Relaxed structures: MgCu2SiS4

The amount of Ga in MgCu2SiS4 was varied, by putting it in place of one Cu atom in cells of 32 and 16 atoms. In each cell the atoms and the lattice relaxed.

MgCu2SiS4 (Pmn21), relaxed in vdW-DF2 (VASP):
{"group": "Pmn2_1", "cell": {"a": 7.703, "b": 6.653, "c": 6.368}, "sites": [["Cu", "4b", 0.2483, 0.8241, 0.9978], ["Mg", "2a", 0, 0.6544, 0.5097], ["S", "2a", 0, 0.3148, 0.6647], ["S", "2a", 0, 0.6357, 0.1183], ["S", "4b", 0.2299, 0.1663, 0.1254], ["Si", "2a", 0, 0.3248, 0.008]]}

Ga substituting for Cu in MgCu2SiS4 (Pmn21), 12.5% Ga, relaxed in HSE06 (our DFT code):
32
Lattice="-0.0626 6.6891 6.2839 -0.1284 -6.6122 6.204 7.5963 0.0002 -6.3612" pbc="T T T"
Cu 5.708 1.18 -3.225
S 5.526 -1.065 -2.462
Ga 1.167 -0.788 -0.171
Cu 5.427 -1.2 -0.145
Si 7.477 2.024 0.028
Mg 3.895 2.408 -0.034
S 7.384 -2.327 0.484
S 5.825 -5.502 0.67
S 5.752 0.953 0.698
S 3.533 -2.01 0.914
S 7.28 3.936 0.881
S 1.845 1.525 1.007
Cu 5.617 1.156 3.028
Si 3.826 4.513 3.013
Si 3.681 -2.095 3.054
Cu 1.911 1.271 3.307
Mg -0.038 -2.368 3.363
S 3.712 -4.146 3.699
S 2.078 5.501 3.685
S 5.447 -1.088 3.765
S 3.851 2.505 3.793
S 1.993 -1.041 3.862
S -0.047 2.091 4.239
Cu 5.651 -1.051 6.087
Cu 1.738 -1.163 6.199
Si -0.076 -4.386 6.309
Mg 3.673 2.409 6.275
S 1.677 1.066 7.018
S 3.725 -1.964 7.085
Mg -0.137 -2.324 9.326
Cu 1.832 1.184 9.346
S -0.063 2.037 10.467

Ga substituting for Cu in MgCu2SiS4 (Pmn21), 12.5% Ga, relaxed in PBEsol (our DFT code):
32
Lattice="-0.0972 6.5152 6.2013 -0.1234 -6.4666 6.1513 7.5662 -0.0083 -6.3107" pbc="T T T"
Cu 5.688 1.169 -3.213
S 5.519 -0.988 -2.407
Cu 5.384 -1.208 -0.146
Mg 3.839 2.284 -0.072
Si 7.429 1.955 0.023
S 7.351 -2.25 0.424
S 5.775 -5.43 0.684
S 5.706 0.881 0.714
S 3.477 -1.901 0.858
S 7.213 3.877 0.887
S 1.809 1.394 1.018
Si 3.817 4.385 2.942
Si 3.664 -2.046 2.999
Cu 5.598 1.09 2.979
Cu 1.899 1.265 3.27
Mg -0.016 -2.27 3.403
S 3.701 -4.123 3.615
S 5.441 -1.063 3.747
S 3.847 2.363 3.711
S 2.077 5.362 3.677
S 2.008 -0.963 3.867
S -0.046 2.002 4.172
Ga 0.898 5.773 5.92
Cu 5.612 -1.073 6.016
Cu 1.713 -1.156 6.126
Si -0.088 -4.321 6.24
Mg 3.62 2.337 6.186
S 3.685 -1.923 6.951
S 1.651 0.989 6.982
Mg -0.133 -2.271 9.213
Cu 1.79 1.108 9.257
S -0.083 1.924 10.302

Ga substituting for Cu in MgCu2SiS4 (Pmn21), 12.5% Ga, relaxed in r2SCAN (our DFT code):
32
Lattice="-0.0774 6.5991 6.2448 -0.1195 -6.5455 6.1896 7.5761 -0.0016 -6.3379" pbc="T T T"
Cu 5.691 1.174 -3.214
S 5.522 -1.026 -2.428
Cu 5.42 -1.202 -0.139
Si 7.452 1.983 0.03
Mg 3.855 2.334 -0.049
S 7.384 -2.288 0.472
S 5.793 -5.458 0.695
S 5.726 0.917 0.714
S 3.522 -1.965 0.892
S 7.257 3.896 0.896
S 1.815 1.432 1.002
Si 3.674 -2.076 3.033
Cu 5.601 1.115 3.012
Si 3.823 4.45 2.979
Cu 1.899 1.26 3.276
Mg -0.023 -2.315 3.386
S 3.704 -4.14 3.672
S 2.081 5.438 3.677
S 5.441 -1.077 3.771
S 3.84 2.431 3.751
S 2.001 -1.004 3.872
S -0.045 2.048 4.21
Ga 0.98 5.821 6.002
Cu 5.671 -1.052 6.066
Cu 1.749 -1.162 6.166
Mg 3.643 2.361 6.231
Si -0.082 -4.353 6.286
S 3.725 -1.955 7.029
S 1.667 1.02 7.01
Mg -0.131 -2.294 9.292
Cu 1.812 1.142 9.311
S -0.075 1.983 10.397

Ga substituting for Cu in MgCu2SiS4 (Pmn21), 12.5% Ga, relaxed in vdW-DF2 (VASP):
32
Lattice="-0.0329 6.8774 6.4599 -0.0905 -6.8097 6.3897 7.7339 0.0003 -6.5022" pbc="T T T"
Cu 5.834 1.176 -3.304
S 5.629 -1.132 -2.517
S 7.694 2.177 -2.155
Cu 5.594 -1.178 -0.143
Ga 1.503 -0.904 -0.016
Si 7.627 2.117 0.047
Mg 3.953 2.486 0.008
S 7.553 -2.379 0.587
S 5.961 -5.661 0.715
S 5.854 1.027 0.743
S 7.435 4.075 0.898
S 3.782 -2.223 1.022
S 1.867 1.653 1.043
Cu 5.731 1.185 3.145
Si 3.882 4.638 3.129
Si 3.813 -2.216 3.203
Mg -0.039 -2.443 3.377
Cu 1.953 1.265 3.395
S 2.09 5.661 3.753
S 3.821 -4.297 3.905
S 2.04 -1.121 3.948
S 5.602 -1.133 3.92
S 3.914 2.579 3.95
Cu 5.744 -1.067 6.295
Cu 1.818 -1.181 6.365
Si -0.046 -4.468 6.49
Mg 3.8 2.397 6.459
S 1.729 1.124 7.209
S 3.829 -2.054 7.328
Mg -0.101 -2.398 9.598
Cu 1.92 1.23 9.603
S -0.028 2.159 10.77

Ga substituting for Cu in MgCu2SiS4 (Pmn21), 25% Ga, relaxed in HSE06 (our DFT code):
16
Lattice="0.1957 -0.0948 -6.2579 -0.1022 -6.8433 -0.0979 -7.4588 -0.1225 0.2406" pbc="T T T"
Mg -3.364 -4.484 -6.148
Si -7.302 -4.954 -5.929
S -1.505 -6.044 -5.508
S -0.31 -2.929 -5.413
S -3.692 -2.221 -5.275
S -5.409 -5.527 -5.159
Cu -1.791 -5.773 -3.193
Si -3.614 -2.314 -3.132
Cu -5.444 -5.715 -2.855
Mg -7.387 -2.694 -2.783
S -3.542 -4.344 -2.383
S -5.347 -1.295 -2.449
S -1.924 -1.216 -2.381
S -7.387 -4.951 -1.821
Cu -2.002 -1.224 -0.077
Ga -6.186 -1.009 0.157

Ga substituting for Cu in MgCu2SiS4 (Pmn21), 25% Ga, relaxed in PBEsol (our DFT code):
16
Lattice="0.2174 -0.0885 -6.1815 -0.0857 -6.6706 -0.0913 -7.401 -0.1025 0.2654" pbc="T T T"
Mg -3.264 -4.348 -6.054
Si -7.201 -4.844 -5.831
S -1.462 -5.951 -5.403
S -0.33 -2.833 -5.349
S -3.706 -2.081 -5.24
S -5.306 -5.384 -5.03
Cu -1.743 -5.621 -3.158
Si -3.557 -2.229 -3.094
Cu -5.352 -5.555 -2.773
Mg -7.292 -2.585 -2.706
S -3.462 -4.284 -2.364
S -5.265 -1.201 -2.336
S -1.871 -1.131 -2.313
S -7.293 -4.864 -1.81
Cu -2.031 -1.224 -0.069
Ga -6.222 -0.94 0.137

Ga substituting for Cu in MgCu2SiS4 (Pmn21), 25% Ga, relaxed in r2SCAN (our DFT code):
16
Lattice="0.2135 -0.077 -6.2342 -0.1038 -6.7417 -0.0794 -7.4606 -0.1233 0.2613" pbc="T T T"
Mg -3.377 -4.438 -6.118
Si -7.301 -4.871 -5.871
S -1.504 -5.959 -5.451
S -0.3 -2.843 -5.37
S -3.682 -2.159 -5.265
S -5.411 -5.452 -5.087
Cu -1.779 -5.685 -3.164
Si -3.595 -2.263 -3.116
Cu -5.433 -5.612 -2.804
Mg -7.365 -2.618 -2.726
S -3.527 -4.308 -2.373
S -5.316 -1.235 -2.413
S -1.908 -1.166 -2.337
S -7.382 -4.889 -1.796
Cu -2.011 -1.221 -0.06
Ga -6.184 -1.01 0.145

Ga substituting for Cu in MgCu2SiS4 (Pmn21), 25% Ga, relaxed in vdW-DF2 (VASP):
16
Lattice="0.1517 -0.0944 -6.459 -0.0857 -7.0309 -0.098 -7.6747 -0.1039 0.1889" pbc="T T T"
Mg -3.583 -4.668 -6.379
Si -7.574 -4.992 -6.174
S -1.62 -6.132 -5.695
S -0.292 -2.942 -5.587
S -5.667 -5.64 -5.369
S -3.715 -2.393 -5.428
Cu -1.855 -5.963 -3.301
Si -3.738 -2.406 -3.24
Cu -5.646 -5.764 -3.007
Mg -7.624 -2.737 -2.971
S -5.532 -1.343 -2.66
S -1.994 -1.282 -2.459
S -3.674 -4.478 -2.431
S -7.635 -5.002 -1.925
Cu -2.054 -1.192 -0.093
Ga -6.205 -1.088 0.114
